Relaxed structures from a DFT study of interstitial F in SrTiO3 (Pm-3m)

They can include metastable forms and reference structures, such as a clean host or a free molecule. Learned potentials proposed many of the starting structures, and made any amorphous part.

A periodic cell (FO36Sr12Ti12, charge -1), relaxed in r2SCAN:
61
Lattice="3.9067 7.8133 3.9067 3.9067 3.9067 -7.8133 -3.9067 7.8133 -3.9067" pbc="T T T"
O 2.007 7.779 -9.689
O -0.003 9.795 -9.744
O 1.969 15.663 -9.624
Sr 0.135 7.816 -7.869
O 1.94 9.744 -7.802
Sr 0.005 11.714 -7.779
Sr 3.887 11.727 -7.819
O 1.938 13.673 -7.789
O 3.903 5.824 -5.85
Ti 1.968 9.767 -5.887
O 1.897 11.681 -5.928
O 3.91 13.666 -5.878
Ti 1.945 5.874 -5.82
O -0.03 6.005 -5.788
O 2.031 7.81 -5.844
Ti -1.952 9.564 -5.84
O -0.027 9.636 -5.811
O 3.907 9.79 -5.849
Ti 5.839 9.754 -5.802
O 5.824 11.723 -5.846
Ti 1.951 13.669 -5.821
Ti 5.851 13.669 -5.848
O 1.97 15.629 -5.806
F -1.951 7.847 -4.606
O 1.954 2.182 -3.906
Sr -0.004 3.921 -3.889
O 1.97 5.874 -3.888
Sr 3.935 7.804 -3.859
O 1.964 9.767 -3.898
O 5.851 9.797 -3.872
Sr 0.015 11.713 -3.895
Sr 3.874 11.719 -3.873
O 1.985 13.432 -3.927
O 5.822 13.665 -3.882
Sr 0.249 7.824 -3.78
O -1.94 10.052 -3.842
Sr 7.565 11.712 -3.791
O 1.936 15.625 -2.874
O 1.97 3.904 -1.965
Ti -1.944 5.866 -2.018
Ti -1.954 9.76 -1.974
O 1.98 11.724 -1.96
O 5.767 11.761 -1.971
Ti 1.95 13.894 -1.973
O 0.033 1.844 -1.876
O 0.006 5.849 -1.933
Ti 1.962 5.779 -1.908
O 3.911 5.877 -1.926
O -1.914 7.815 -1.936
O 1.938 7.813 -1.909
O 3.91 9.736 -1.937
O 0.01 9.791 -1.911
Ti 1.959 9.849 -1.938
Ti 5.839 9.755 -1.852
O 0.03 13.77 -1.913
Sr 0.018 3.889 -0.006
O 1.966 5.813 0.04
Sr 3.739 7.803 -0.048
O 1.995 9.793 0.032
Sr -0.003 11.73 -0.003
O 1.939 13.434 0.041

A periodic cell (FO36Sr12Ti12, charge +1), relaxed in r2SCAN:
61
Lattice="3.9067 7.8133 3.9067 3.9067 3.9067 -7.8133 -3.9067 7.8133 -3.9067" pbc="T T T"
Ti 1.957 9.883 -9.683
O 1.932 11.79 -9.66
O 1.958 7.797 -9.349
Sr 3.761 15.641 -7.939
O 1.979 5.92 -7.805
Sr -0.054 7.88 -7.815
O 1.868 9.875 -7.795
Sr -0.007 11.801 -7.831
O 1.958 13.829 -7.838
Ti 1.959 13.733 -5.957
O 3.93 17.622 -5.969
O -0.015 5.92 -5.864
Ti 1.952 5.937 -5.933
O 3.909 5.941 -5.852
Ti -1.962 9.791 -5.921
Ti 1.954 9.846 -5.866
O 3.909 9.812 -5.937
O 1.975 11.799 -5.918
O 3.915 13.75 -5.876
O 1.95 7.883 -5.808
O -0.004 9.831 -5.805
O 1.95 15.675 -5.753
O 5.846 11.761 -5.725
Sr 0.194 3.929 -4.034
F -1.905 6.43 -3.966
Sr -0.006 11.759 -3.985
O 2.047 2.12 -3.94
O 1.949 5.83 -3.919
Sr 0.079 7.922 -3.948
Sr 3.876 7.866 -3.938
O -2.023 9.713 -3.941
O 5.791 9.693 -3.931
O 2 9.937 -3.912
Sr 3.919 11.746 -3.937
Sr 7.768 11.791 -3.937
O 1.936 13.611 -3.915
O 1.938 15.7 -2.156
O 1.96 7.873 -2.1
O 5.877 11.761 -2.058
Ti 1.946 13.711 -2.103
Ti 1.955 5.912 -2.01
O 3.912 5.909 -1.982
Ti -1.964 9.793 -2.036
O -0.013 9.822 -2.025
Ti 1.967 9.825 -1.951
Ti 5.892 9.813 -2.014
O 1.939 3.974 -1.871
O -0.023 5.944 -1.915
O 3.907 9.833 -1.913
O 0.013 13.742 -1.887
O 1.945 11.804 -1.786
Sr 3.906 7.858 -0.082
Sr 0.07 3.939 -0.007
O 2.001 6.04 -0.006
Sr -0.004 7.848 -0.039
O 1.892 9.603 -0.022
O 1.985 12.117 0.989
O 1.977 3.96 1.814
O 3.885 9.833 1.843
Ti 1.952 5.872 1.896
Ti 1.946 9.692 1.893

A periodic cell (FO36Sr12Ti12, atomic moments summing to 0.9 μB), relaxed in r2SCAN:
61
Lattice="3.9067 7.8133 3.9067 3.9067 3.9067 -7.8133 -3.9067 7.8133 -3.9067" pbc="T T T"
Ti 1.932 13.701 -9.782
O 2.011 7.792 -9.668
O 0.011 9.801 -9.709
Sr 0.192 7.875 -7.855
O 1.942 5.825 -7.761
Sr 3.889 7.848 -7.776
O 1.976 9.795 -7.787
Sr 0.009 11.739 -7.813
Sr 3.864 11.739 -7.788
O 1.95 13.614 -7.765
Sr 3.901 15.646 -7.784
O 2.026 7.82 -5.852
Ti 1.955 9.788 -5.858
O 1.877 11.69 -5.902
O 5.849 11.726 -5.852
Ti 1.944 13.682 -5.867
O 1.986 15.631 -5.889
O 1.918 3.931 -5.773
O 3.917 5.825 -5.815
O 0.001 5.935 -5.752
Ti 1.925 5.871 -5.818
O -0.032 9.64 -5.817
O 3.905 9.811 -5.807
Ti 5.857 9.771 -5.812
Ti -1.954 9.874 -5.842
O 3.913 13.68 -5.833
Ti 5.849 13.685 -5.838
O 5.839 7.85 -5.67
F -1.973 7.883 -4.982
O 1.947 2.005 -3.855
Sr -0.017 3.936 -3.89
O 1.989 5.918 -3.851
Sr 3.908 7.832 -3.885
O 1.95 9.759 -3.868
Sr -0.009 11.744 -3.889
Sr 3.934 11.692 -3.883
O 1.993 13.243 -3.925
Sr 0.117 7.852 -3.819
O 5.865 9.852 -3.842
O -1.948 10.041 -3.823
Sr 7.676 11.733 -3.801
O 1.949 15.116 -3.19
O 2.001 3.901 -1.973
Ti -1.946 5.887 -1.99
O -1.897 7.829 -2.002
O 0.04 1.884 -1.9
O 0.023 5.836 -1.925
Ti 1.954 5.916 -1.921
O 3.911 5.926 -1.884
O 1.896 7.813 -1.872
O 3.907 9.736 -1.918
Ti 5.84 9.743 -1.891
O 0.007 9.822 -1.9
Ti 1.933 9.847 -1.937
O 1.992 11.712 -1.897
O 0.01 13.686 -1.891
Ti 1.948 13.716 -1.95
Sr 3.704 7.88 -0.025
O 1.965 9.804 0.048
O 1.948 5.793 0.052
O 1.944 13.51 0.063

A periodic cell (FO36Sr12Ti12, charge -1), relaxed in r2SCAN:
61
Lattice="3.9067 7.8133 3.9067 3.9067 3.9067 -7.8133 -3.9067 7.8133 -3.9067" pbc="T T T"
O 1.94 9.847 -7.872
Sr -0.071 11.702 -7.858
O 1.921 13.555 -7.87
Sr 3.903 8.024 -7.779
Sr 3.864 19.323 -7.771
Ti 1.947 5.869 -5.976
O 1.96 7.829 -5.988
Ti 1.821 9.778 -5.969
Ti 2.019 13.643 -5.98
O 1.852 15.6 -6.027
O 3.897 17.475 -5.954
O 3.866 5.864 -5.911
Ti -2.332 9.762 -5.921
O -0.013 9.765 -5.941
O 3.906 9.821 -5.885
Ti 5.823 9.785 -5.894
O 3.864 13.685 -5.947
O 1.935 3.906 -5.828
O -0.069 5.945 -5.849
O 5.807 7.806 -5.812
O 1.933 11.705 -5.8
O 1.91 5.949 -3.954
Sr -0.09 7.844 -4.032
Sr 3.889 7.787 -3.998
O 1.897 9.658 -3.953
O 5.831 9.842 -3.967
Sr -0.06 11.726 -4.022
Sr 3.895 11.718 -4.019
O 1.945 13.743 -3.953
Sr 3.882 15.599 -3.998
O 2.121 17.473 -4.011
O -1.717 9.84 -3.925
O 5.569 13.593 -3.908
O 1.784 3.875 -2.082
Ti 1.927 5.866 -2.05
O -2.038 7.794 -2.09
Ti -1.977 9.765 -2.093
Ti 1.915 9.759 -2.131
O 1.955 11.697 -2.075
Ti 1.914 13.676 -2.055
Ti -1.98 5.846 -2.039
O 3.836 5.764 -2.031
O -0.041 5.944 -2.014
O -0.01 9.733 -1.951
O 3.861 9.775 -2.006
O -0.028 13.597 -2.014
O -1.856 3.873 -1.931
O 1.968 7.825 -1.883
Ti 5.799 9.732 -1.935
O 1.791 15.638 -1.925
O -0.017 1.95 -0.873
Sr 3.902 7.615 -0.162
Sr 3.885 11.89 -0.163
O 1.924 5.786 -0.052
Sr -0.01 7.833 -0.068
F 1.633 9.877 -0.063
Sr -0.06 11.723 -0.069
O 1.91 13.59 -0.052
O 3.813 9.756 0.832
O 2.02 7.852 1.812
Ti 2.278 9.764 2.004

A periodic cell (FO78Sr26Ti26, charge -1), relaxed in r2SCAN:
131
Lattice="11.72 3.9067 0 0 11.72 -3.9067 3.9067 0 11.72" pbc="T T T"
Ti 1.951 9.732 -2.02
Ti 9.774 9.759 -1.956
O 1.951 11.72 -1.957
O 5.907 11.717 -1.963
O 5.856 7.807 -1.92
O 7.825 9.722 -1.932
O 3.914 9.776 -1.945
Ti 5.873 9.756 -1.898
O 9.747 11.713 -1.935
O 7.815 13.675 -1.933
Ti 9.749 13.657 -1.928
O 11.706 13.682 -1.948
O 1.948 7.792 -1.817
O 5.873 1.973 0.003
O 1.955 2.232 0.044
Sr 3.895 3.888 -0.01
Sr 7.778 3.909 0.021
O 1.934 5.773 0.032
O 5.874 5.785 -0.013
O 9.741 5.858 0.011
Sr 3.884 7.814 -0.005
Sr 7.809 7.811 0.023
Sr 11.731 7.784 -0.02
O 1.938 9.801 0.018
O 5.866 9.811 -0.001
O 9.782 9.752 0.005
Sr 3.898 11.718 -0.001
Sr 7.794 11.723 0.024
Sr 11.738 11.706 -0.014
O 9.774 13.676 0.012
Sr 11.49 3.905 0.1
O 5.841 7.801 1.81
Ti 1.95 1.933 1.888
O 3.904 5.852 1.947
O 1.955 7.813 1.929
Ti 1.943 9.744 1.905
O 3.9 9.79 1.947
O 7.818 9.762 1.946
Ti 9.78 9.762 1.944
O 9.774 11.719 1.932
O 3.912 1.941 1.969
Ti 5.867 1.982 2.014
O 5.871 3.906 1.986
O 9.733 3.911 1.99
Ti 1.957 5.821 1.955
O 11.707 5.846 1.957
Ti 5.847 5.896 1.964
O 7.808 5.879 1.972
Ti 9.744 5.877 1.98
O 9.773 7.816 1.966
Ti 5.858 9.784 2.008
O 11.718 9.771 1.981
O 5.871 11.724 2.001
Ti 9.772 13.686 1.953
O 11.713 13.658 1.981
O 1.948 3.919 2.118
Sr 3.762 11.723 3.821
Sr 7.942 11.724 3.834
O 1.933 1.92 3.925
O 5.862 1.918 3.909
Sr 3.913 3.909 3.92
Sr 7.793 3.926 3.935
Sr 11.736 3.904 3.893
O 5.845 5.926 3.882
O 9.77 5.873 3.921
Sr 3.909 7.83 3.916
Sr 7.796 7.836 3.933
Sr 11.723 7.809 3.899
O 5.858 9.517 3.872
O 9.752 9.778 3.917
O 13.681 9.844 3.934
Sr 11.744 11.717 3.898
O 9.747 13.657 3.911
O 13.686 13.655 3.926
O 5.85 11.721 4.931
O 5.844 3.934 5.751
Ti 13.663 5.861 5.813
O 5.867 7.821 5.84
O 13.688 7.823 5.85
Ti 5.858 9.976 5.836
O 3.9 1.938 5.854
Ti 5.855 1.995 5.919
O 7.819 1.967 5.857
O 9.795 3.915 5.865
O 13.615 3.912 5.886
O 7.815 5.842 5.857
O 3.902 5.872 5.88
Ti 5.857 5.94 5.862
Ti 9.756 5.866 5.878
O 11.707 5.918 5.883
O 9.702 7.833 5.864
O 11.722 9.746 5.856
Ti 9.781 9.77 5.874
Ti 13.686 9.761 5.855
O 3.932 9.878 5.899
O 7.783 9.895 5.897
O 9.836 11.72 5.879
O 13.694 11.74 5.911
Ti 9.77 13.672 5.875
O 11.716 13.685 5.853
Ti 13.661 13.676 5.85
F 5.859 11.727 7.092
O 5.856 2.202 7.788
Sr 3.924 3.913 7.816
Sr 7.784 3.917 7.825
Sr 11.703 3.909 7.804
O 5.867 5.885 7.816
O 9.755 5.872 7.818
O 13.688 5.873 7.827
Sr 3.927 7.821 7.804
Sr 7.789 7.824 7.81
Sr 11.718 7.814 7.818
O 5.856 9.502 7.847
O 9.786 9.755 7.822
O 13.652 9.76 7.824
Sr 11.745 11.721 7.833
O 13.652 13.688 7.832
Sr 8.043 11.717 7.921
Ti 5.853 1.754 9.748
O 5.859 3.906 9.737
O 9.723 3.889 9.732
O 3.934 1.839 9.812
O 7.783 1.836 9.804
O 13.612 3.91 9.78
Ti 5.854 5.79 9.771
O 7.812 5.866 9.782
Ti 9.747 5.863 9.785
O 11.713 5.868 9.754
Ti 13.655 5.856 9.755
O 13.722 7.797 9.777
O 15.619 9.776 9.76

A periodic cell (FO78Sr26Ti26, charge +1), relaxed in r2SCAN:
131
Lattice="11.72 3.9067 0 0 11.72 -3.9067 3.9067 0 11.72" pbc="T T T"
Ti 5.858 9.761 -1.972
Ti 9.761 9.753 -1.954
O 5.863 11.709 -2.001
O 11.735 13.67 -1.973
O 5.856 7.809 -1.901
O 3.886 9.77 -1.931
O 7.806 9.755 -1.937
O 1.946 11.719 -1.857
O 9.755 11.713 -1.919
O 7.815 13.673 -1.909
Ti 9.772 13.665 -1.943
Ti 1.951 9.838 -1.821
O 1.944 7.717 -1.466
O 1.934 1.842 0.005
O 5.885 1.992 0.014
Sr 3.915 3.882 0.024
Sr 7.806 3.9 0.015
Sr 11.664 3.93 0.005
O 1.961 5.778 0.044
O 5.824 5.802 0.014
O 9.778 5.876 0.014
Sr 3.974 7.779 0.047
Sr 7.819 7.798 -0.001
Sr 11.706 7.787 0.015
O 9.762 9.738 0.013
O 5.86 9.821 0.008
Sr 3.912 11.739 0.023
Sr 7.816 11.719 -0.001
O 9.804 13.687 0.014
O 1.924 9.854 0.058
Sr 11.641 11.694 0.056
O 3.907 1.94 1.944
Ti 1.954 1.956 1.95
O 9.771 3.896 1.937
Ti 1.946 5.85 1.929
O 7.809 5.843 1.95
O 5.87 7.808 1.889
Ti 5.859 9.763 1.903
O 9.76 11.714 1.946
O 7.814 13.668 1.941
Ti 5.869 1.946 1.974
O 1.95 3.875 1.959
O 5.854 3.902 2.041
Ti 9.764 5.847 1.957
O 3.905 5.855 1.998
Ti 5.861 5.855 1.981
O 11.716 5.854 1.977
O 1.946 7.807 1.965
O 9.754 7.805 1.995
Ti 1.95 9.763 1.989
O 3.908 9.754 1.954
O 7.803 9.766 1.973
Ti 9.758 9.752 1.961
O 11.708 9.755 1.973
Ti 9.767 13.668 1.967
O 11.72 13.666 2.012
O 5.854 11.708 2.064
O 5.838 1.856 3.918
O 1.97 1.966 3.928
Sr 3.9 3.901 3.911
Sr 7.813 3.899 3.917
Sr 11.706 3.919 3.933
O 9.747 5.82 3.913
O 5.876 5.969 3.931
Sr 3.875 7.776 3.894
Sr 7.832 7.782 3.89
Sr 11.722 7.803 3.905
O 5.842 9.628 3.916
O 13.655 9.729 3.918
O 9.744 9.794 3.92
Sr 3.879 11.726 3.896
Sr 7.833 11.728 3.89
Sr 11.715 11.711 3.918
O 9.735 13.643 3.919
O 13.714 13.683 3.929
O 5.858 3.905 5.737
Ti 5.856 9.728 5.738
O 5.858 11.72 5.676
O 11.718 5.851 5.845
O 9.772 7.808 5.823
Ti 13.655 9.743 5.836
Ti 9.766 9.767 5.849
O 13.652 11.716 5.837
O 11.716 13.681 5.838
O 3.905 1.952 5.892
Ti 5.86 1.961 5.871
O 9.763 3.901 5.896
O 13.672 3.914 5.91
Ti 5.857 5.848 5.89
Ti 9.778 5.846 5.856
Ti 13.671 5.847 5.855
O 3.898 5.864 5.86
O 7.812 5.863 5.89
O 13.664 7.81 5.9
O 3.922 9.764 5.938
O 7.79 9.761 5.903
O 11.705 9.762 5.864
O 9.766 11.717 5.907
Ti 9.764 13.678 5.866
Ti 13.661 13.674 5.869
O 5.854 7.833 6.047
Sr 3.738 7.764 7.745
Sr 7.974 7.765 7.744
O 5.877 2.083 7.814
Sr 3.878 3.88 7.804
Sr 7.831 3.887 7.808
Sr 11.716 3.913 7.83
O 5.839 5.653 7.823
O 9.801 5.885 7.82
O 13.647 5.854 7.833
Sr 11.735 7.805 7.818
O 9.768 9.722 7.821
O 13.65 9.779 7.821
F 5.875 10.234 7.765
Sr 11.709 11.714 7.817
Sr 7.869 11.757 7.818
O 13.629 13.639 7.824
O 5.86 8.15 8.871
O 9.754 3.905 9.745
O 7.795 5.868 9.733
O 3.905 1.942 9.762
Ti 5.857 1.878 9.759
O 7.809 1.943 9.8
O 13.669 3.901 9.801
Ti 5.854 5.708 9.754
Ti 9.76 5.85 9.783
O 3.911 5.863 9.76
O 11.713 5.854 9.805
Ti 13.667 5.857 9.766
O 13.673 7.809 9.767
O 5.856 3.873 9.892

A periodic cell (FO78Sr26Ti26, atomic moments summing to 0.9 μB), relaxed in r2SCAN:
131
Lattice="11.72 3.9067 0 0 11.72 -3.9067 3.9067 0 11.72" pbc="T T T"
O 3.912 9.748 -1.957
Ti 1.951 9.787 -2.007
Ti 5.869 9.752 -1.951
Ti 9.771 9.751 -1.961
O 1.965 11.721 -2.039
O 9.777 11.703 -1.969
Ti 9.759 13.655 -1.952
O 1.94 7.787 -1.853
O 7.824 9.739 -1.943
O 5.868 11.705 -1.939
O 7.815 13.646 -1.95
O 11.716 13.677 -1.939
O 1.963 2.212 0.046
Sr 3.93 3.92 0.014
Sr 7.801 3.895 0.004
O 1.949 5.758 0.012
O 5.869 5.785 -0.022
O 9.763 5.834 -0.001
Sr 3.905 7.817 -0.012
Sr 7.813 7.798 -0.007
Sr 11.705 7.821 0.009
O 5.863 9.745 -0.008
O 1.961 9.815 -0.003
O 9.774 9.76 -0.003
Sr 3.906 11.717 -0.01
Sr 7.811 11.71 -0.002
Sr 11.715 11.717 -0.001
O 9.759 13.654 -0.002
Sr 11.596 3.899 0.058
O 5.845 7.769 1.79
Ti 1.953 1.966 1.91
Ti 1.953 5.835 1.949
Ti 5.86 5.878 1.944
O 1.971 7.808 1.899
O 9.779 7.805 1.941
Ti 1.95 9.751 1.913
Ti 5.86 9.77 1.932
O 7.818 9.757 1.946
Ti 9.77 9.756 1.939
O 5.879 11.7 1.905
O 9.777 11.711 1.942
O 11.721 13.644 1.941
Ti 9.78 13.678 1.936
O 3.911 1.945 1.972
Ti 5.866 1.963 1.979
O 5.878 3.889 1.953
O 9.749 3.898 1.976
O 3.906 5.828 1.952
O 11.716 5.836 1.954
O 7.816 5.862 1.958
Ti 9.761 5.853 1.959
O 3.907 9.792 1.958
O 11.721 9.767 1.955
O 1.94 3.917 2.108
O 5.867 9.263 3.827
Sr 3.711 11.764 3.841
Sr 7.997 11.764 3.841
O 1.944 1.886 3.913
O 5.871 1.955 3.911
Sr 3.916 3.896 3.91
Sr 7.802 3.9 3.911
Sr 11.727 3.905 3.897
O 5.858 5.875 3.893
O 9.771 5.864 3.907
Sr 3.862 7.78 3.892
Sr 7.855 7.775 3.9
Sr 11.719 7.81 3.903
O 9.766 9.75 3.908
O 13.666 9.838 3.919
Sr 11.738 11.716 3.9
O 13.665 13.631 3.911
O 9.784 13.675 3.901
O 5.853 11.143 4.574
O 5.844 3.899 5.846
O 9.797 3.899 5.841
Ti 13.655 5.861 5.817
O 13.694 7.809 5.814
Ti 5.859 9.752 5.831
O 9.819 11.706 5.849
O 3.901 1.921 5.856
Ti 5.857 1.939 5.882
O 7.821 1.959 5.865
O 13.619 3.901 5.892
O 7.814 5.818 5.855
O 3.903 5.859 5.863
Ti 5.854 5.875 5.85
Ti 9.762 5.856 5.862
O 11.712 5.893 5.866
O 5.878 7.778 5.9
O 9.731 7.807 5.872
O 11.723 9.725 5.863
O 3.909 9.763 5.9
O 7.809 9.794 5.91
Ti 9.761 9.76 5.859
Ti 13.665 9.761 5.852
O 13.657 11.719 5.909
Ti 9.777 13.667 5.866
O 11.712 13.682 5.869
Ti 13.675 13.667 5.853
F 5.856 11.784 6.675
O 5.857 1.994 7.821
Sr 3.9 3.913 7.784
Sr 7.813 3.914 7.79
Sr 11.702 3.895 7.808
O 9.761 5.834 7.809
O 5.864 5.852 7.83
O 13.669 5.891 7.814
Sr 3.903 7.811 7.8
Sr 7.812 7.812 7.802
Sr 11.719 7.799 7.809
O 5.852 9.587 7.843
O 13.669 9.726 7.817
O 9.792 9.766 7.821
Sr 11.729 11.714 7.811
O 9.76 13.657 7.814
O 13.66 13.689 7.824
Sr 7.934 11.719 7.873
O 5.874 3.885 9.718
O 9.717 3.879 9.748
O 13.649 3.897 9.747
O 7.785 1.833 9.763
O 3.94 1.858 9.775
Ti 5.863 2.054 9.76
O 3.913 5.834 9.767
Ti 9.758 5.849 9.771
O 11.718 5.837 9.76
Ti 5.858 5.903 9.767
O 7.808 5.86 9.773
Ti 13.665 5.853 9.759
O 9.772 7.794 9.763
O 13.703 7.789 9.79

A periodic cell (FO36Sr12Ti12, charge -1), relaxed in r2SCAN:
61
Lattice="3.9067 7.8133 3.9067 3.9067 3.9067 -7.8133 -3.9067 7.8133 -3.9067" pbc="T T T"
Sr 0.058 11.697 -11.636
O 1.916 11.716 -9.732
O 2.011 5.88 -7.837
Sr 0.045 7.781 -7.822
O 1.95 9.711 -7.817
O -1.848 9.817 -7.833
Sr 0.058 11.701 -7.813
O 2.025 13.718 -7.837
Ti 1.966 5.877 -5.851
O 3.859 9.072 -5.907
Ti 2.088 9.697 -5.861
Ti -1.886 9.761 -5.88
Ti 5.781 9.844 -5.872
F 4.324 11.247 -5.88
O 1.864 11.707 -5.944
Ti 2.053 13.603 -5.866
O 1.962 15.637 -5.856
O 3.904 17.564 -5.94
O 3.902 5.942 -5.822
O 1.716 7.771 -5.815
O -0.01 9.744 -5.794
O 3.923 13.738 -5.811
Sr 0.027 3.932 -3.915
O 1.95 5.785 -3.911
O -1.928 5.92 -3.921
Sr -0.009 7.798 -3.944
O -2.046 9.697 -3.934
O 2.089 9.843 -3.933
O 5.765 9.775 -3.948
Sr 0.053 11.706 -3.927
O 1.94 13.611 -3.914
Sr 3.958 7.77 -3.847
Sr 3.887 11.766 -3.672
O 0.041 2.176 -2.102
O 1.97 7.808 -2.064
O 0.02 9.699 -2.091
Ti -1.927 5.816 -1.962
Ti 2.023 5.848 -1.966
O 0.004 5.861 -1.978
O 3.916 5.893 -1.966
Ti 1.977 9.749 -1.954
Ti -1.947 9.835 -1.99
O -1.791 11.697 -2.035
O 5.879 11.724 -1.993
O 3.885 13.624 -1.968
O 1.895 15.627 -2.027
O 2.041 3.933 -1.877
Ti 5.897 9.744 -1.947
O 3.92 9.768 -1.865
O 1.962 11.683 -1.885
O 0.01 13.543 -1.945
Ti 1.893 13.676 -1.941
Sr -0.044 7.852 -0.268
Sr 0.046 3.852 -0.109
Sr 3.974 7.789 -0.051
O 1.913 5.98 0.006
O 1.854 9.651 -0.016
Sr 0.024 11.704 -0.005
Ti 2.061 9.666 1.936
O 1.949 11.737 1.879
O 2.594 7.863 1.988

A periodic cell (FO36Sr12Ti12, charge +1), relaxed in HSE06:
61
Lattice="3.9067 7.8133 3.9067 3.9067 3.9067 -7.8133 -3.9067 7.8133 -3.9067" pbc="T T T"
O 0.023 9.82 -9.833
Ti 1.962 9.896 -9.658
O 1.932 11.793 -9.683
O 1.959 7.788 -9.364
Sr 3.782 15.641 -7.932
Sr 3.871 3.974 -7.844
O 1.971 5.884 -7.796
Sr -0.055 7.879 -7.818
O 1.895 9.886 -7.789
Sr -0.028 11.798 -7.829
O 1.961 13.803 -7.833
Ti 1.958 13.73 -5.972
O -0.016 5.916 -5.872
Ti 1.954 5.934 -5.946
O 3.91 5.938 -5.853
Ti -1.964 9.787 -5.935
Ti 1.952 9.846 -5.856
O 3.911 9.813 -5.906
O 1.966 11.798 -5.905
O 3.918 13.737 -5.879
O 1.947 7.883 -5.845
O -0.003 9.835 -5.822
O 5.852 11.759 -5.768
O 1.952 15.677 -5.793
Sr 0.173 3.926 -4.03
F -1.914 6.397 -3.987
Sr 0.069 7.913 -3.952
Sr -0.009 11.757 -3.978
O 2.014 2.095 -3.931
O 1.935 5.86 -3.913
Sr 3.878 7.869 -3.938
O -2.001 9.738 -3.93
O 5.824 9.733 -3.922
O 1.986 9.908 -3.912
Sr 3.915 11.745 -3.935
O 1.939 13.642 -3.917
O 1.962 7.877 -2.061
Ti 1.945 13.708 -2.122
O 1.944 15.71 -2.134
Ti 1.953 5.908 -2.02
O 3.91 5.912 -1.985
Ti -1.963 9.792 -2.044
O -0.012 9.821 -2.004
Ti 1.967 9.817 -1.96
Ti 5.897 9.817 -2.019
O 5.874 11.761 -2.023
O 1.937 3.978 -1.897
O -0.023 5.959 -1.914
O 3.904 9.834 -1.939
O 0.011 13.734 -1.911
O 1.95 11.802 -1.835
Sr 3.913 7.863 -0.082
Sr 0.066 3.94 -0.009
O 1.988 6.003 0
Sr 0.006 7.859 -0.03
O 1.916 9.655 -0.017
O 1.984 12.16 1.027
O 1.966 3.961 1.851
Ti 1.949 5.859 1.885
Ti 1.947 9.669 1.893
O 3.883 9.821 1.881

A periodic cell (FO36Sr12Ti12, net moment 1 μB), relaxed in HSE06:
61
Lattice="3.9067 7.8133 3.9067 3.9067 3.9067 -7.8133 -3.9067 7.8133 -3.9067" pbc="T T T"
Ti 1.928 13.708 -9.787
O 1.992 7.79 -9.68
O 0.011 9.796 -9.711
O 1.944 5.835 -7.757
Sr 0.183 7.88 -7.848
Sr 3.883 7.853 -7.769
O 1.978 9.775 -7.782
Sr 0.013 11.74 -7.822
Sr 3.869 11.739 -7.789
O 1.951 13.628 -7.758
Sr 3.896 15.645 -7.782
Ti 1.958 9.799 -5.863
O 1.886 11.683 -5.923
Ti 1.943 13.684 -5.875
O 1.985 15.632 -5.884
O 1.928 3.931 -5.778
O 3.918 5.834 -5.812
O -0.001 5.912 -5.753
Ti 1.921 5.872 -5.819
O 2.007 7.817 -5.842
O -0.036 9.669 -5.816
O 3.905 9.808 -5.804
Ti 5.86 9.768 -5.811
Ti -1.957 9.902 -5.844
O 5.864 11.726 -5.839
O 3.914 13.673 -5.834
Ti 5.845 13.689 -5.841
O 5.836 7.854 -5.676
F -1.976 7.9 -5.009
O 1.948 2.002 -3.855
Sr -0.013 3.935 -3.889
Sr 3.908 7.835 -3.887
O 1.947 9.767 -3.864
Sr -0.013 11.743 -3.881
Sr 3.949 11.694 -3.883
O 1.992 13.214 -3.938
O 1.986 5.911 -3.847
Sr 0.106 7.855 -3.828
O 5.865 9.846 -3.842
O -1.947 10.039 -3.808
Sr 7.682 11.737 -3.802
O 1.952 15.055 -3.202
O 1.997 3.904 -1.96
Ti -1.946 5.89 -1.995
O -1.907 7.829 -1.99
Ti 1.946 13.697 -1.958
O 0.044 1.912 -1.898
O 0.023 5.841 -1.922
Ti 1.95 5.931 -1.925
O 3.912 5.916 -1.886
O 1.907 7.81 -1.881
O 3.909 9.738 -1.915
Ti 5.839 9.745 -1.891
O 0.008 9.812 -1.895
Ti 1.927 9.85 -1.94
O 1.992 11.704 -1.886
O 0.015 13.669 -1.888
Sr 3.717 7.884 -0.015
O 1.951 5.812 0.053
O 1.968 9.792 0.052
O 1.948 13.523 0.071

A periodic cell (FO36Sr12Ti12, charge -1), relaxed in HSE06:
61
Lattice="3.9067 7.8133 3.9067 3.9067 3.9067 -7.8133 -3.9067 7.8133 -3.9067" pbc="T T T"
O 1.999 7.772 -9.686
O -0.003 9.789 -9.746
O 1.968 15.67 -9.63
Sr 0.131 7.818 -7.87
O 1.943 9.74 -7.79
Sr 0.006 11.717 -7.782
Sr 3.889 11.726 -7.823
O 1.938 13.677 -7.783
Ti -1.952 9.557 -5.851
Ti 1.968 9.767 -5.893
O 1.905 11.677 -5.922
O 3.912 13.665 -5.87
Ti 5.849 13.667 -5.851
O 3.903 5.832 -5.846
Ti 1.945 5.876 -5.82
O -0.041 5.997 -5.799
O 2.023 7.811 -5.841
O -0.04 9.644 -5.811
O 3.908 9.787 -5.845
Ti 5.839 9.753 -5.798
O 5.827 11.722 -5.844
O 0.006 13.685 -5.832
Ti 1.948 13.667 -5.828
O 1.968 15.631 -5.804
F -1.951 7.838 -4.598
O 1.957 2.178 -3.916
Sr -0.002 3.921 -3.891
O 1.965 5.871 -3.892
Sr 3.93 7.804 -3.86
O 1.963 9.767 -3.896
O 5.852 9.801 -3.875
Sr 0.012 11.711 -3.891
Sr 3.871 11.72 -3.872
O 1.981 13.441 -3.933
O 5.829 13.666 -3.88
Sr 0.247 7.826 -3.776
O -1.94 10.044 -3.827
Sr 7.571 11.716 -3.791
O 1.936 15.628 -2.863
O 1.97 3.915 -1.961
Ti -1.942 5.864 -2.028
Ti -1.952 9.764 -1.979
O 1.98 11.71 -1.954
O 5.778 11.766 -1.971
Ti 1.948 13.902 -1.992
O 0.047 1.851 -1.881
Ti 1.961 5.775 -1.908
O 0.003 5.851 -1.929
O -1.925 7.815 -1.93
O 1.944 7.812 -1.911
O 3.913 9.741 -1.936
O 0.008 9.783 -1.909
Ti 1.956 9.854 -1.943
O 0.044 13.768 -1.916
Ti 5.836 9.755 -1.849
Sr 3.744 7.804 -0.055
Sr 0.021 3.887 -0.007
O 1.964 5.82 0.04
O 1.991 9.79 0.036
Sr -0.004 11.731 -0.01
O 1.943 13.429 0.058
